BaCuO6I (P312)

The starting structure is a calculated one from the Alexandria database (agm005093365).

The geometry is from r2SCAN (our DFT code, 500 eV cutoff) under symmetry constraints. Single-point runs followed with the hybrid HSE06 (our DFT code). Values from PBEsol (our DFT code) follow a separate relaxation.

Computing times, on virtual CPUs of a shared Intel Xeon server
Method | k-points | One run
r2SCAN (our DFT code) | 6×6×4 | 88 s on 2 CPUs
r2SCAN (VASP) | 6×6×4 | not given
PBEsol (our DFT code) | 6×6×4 | 93 s on 1 CPU
r2SCAN+D3(BJ) (our DFT code) | 6×6×4 | 2 min on 1 CPU
HISS (our DFT code) | 3×3×3 | 2.1 min on 1 CPU
HSE06 (our DFT code) | 3×3×3 | 2.3 min on 1 CPU
HSE06 (VASP) | 3×3×3 | not given
PBEsol+DMFT (w2dynamics) | 8×8×6 | not given
One run is the wall time to compute the 9-atom cell from scratch, at fixed geometry with those k-points, plus any analysis of its bands, orbitals and charges, which differs between methods. DMFT's k-points and times are for primitive cells, which can have fewer atoms, and one run covers its bands and all the iterations of its loop.

Spin-orbit coupling is left out of the properties listed below, though the crystal holds I. The formation energy's elemental references include the I2 molecule. Bulk BaCuO6I was computed with parallel spins. At its relaxed geometry under PBEsol, the lower of two antiparallel starts ends within 15 meV per magnetic atom, so the true order is left open.

The crystal is trigonal (P312). Its primitive cell in JSON:
{"lattice_angstrom": [[5.1557, 0.0, 0.0], [-2.5779, 4.465, 0.0], [0.0, 0.0, 5.8014]], "species": ["O", "O", "O", "O", "O", "O", "Cu", "I", "Ba"], "fractional": [[0.3898, 0.0154, 0.6865], [0.9846, 0.3744, 0.6865], [0.6256, 0.6102, 0.6865], [0.9846, 0.6102, 0.3135], [0.6256, 0.0154, 0.3135], [0.3898, 0.3744, 0.3135], [0.3333, 0.6667, 0.5], [0.6667, 0.3333, 0.5], [0.0, 0.0, 0.0]]}

Property | Method and value
Band gap (eV) | r2SCAN gives 1.09, HSE06 gives 2.57, PBEsol gives 0.38
Formation energy (eV/atom) | r2SCAN gives −1.203, PBEsol gives −1.134
Spin moment per atom (μB) | r2SCAN gives 0.22, HSE06 gives 0.22, PBEsol gives 0.22
Volume per atom (Å³) | r2SCAN gives 14.84, PBEsol gives 14.74

In r2SCAN the valence edge is mainly O p and Cu d; the conduction edge is mainly Cu d and O p. Dynamical mean-field theory (PBEsol+DMFT in w2dynamics; U = 9.4 eV and J = 0.98 eV on Cu d; a static U of 3 eV on I p and 8 eV on O p) describes the paramagnet at 600 K. Such results depend on U and J, and a gap is typically 0.6 eV off. The paramagnet is an insulator, whose states are 33% Cu d just below the gap and 78% just above. It has a gap of about 2.4 eV and unscreened d moments of up to 1.6 μB.

At 0 K, PBEsol finds no imaginary vibration at the zone centre.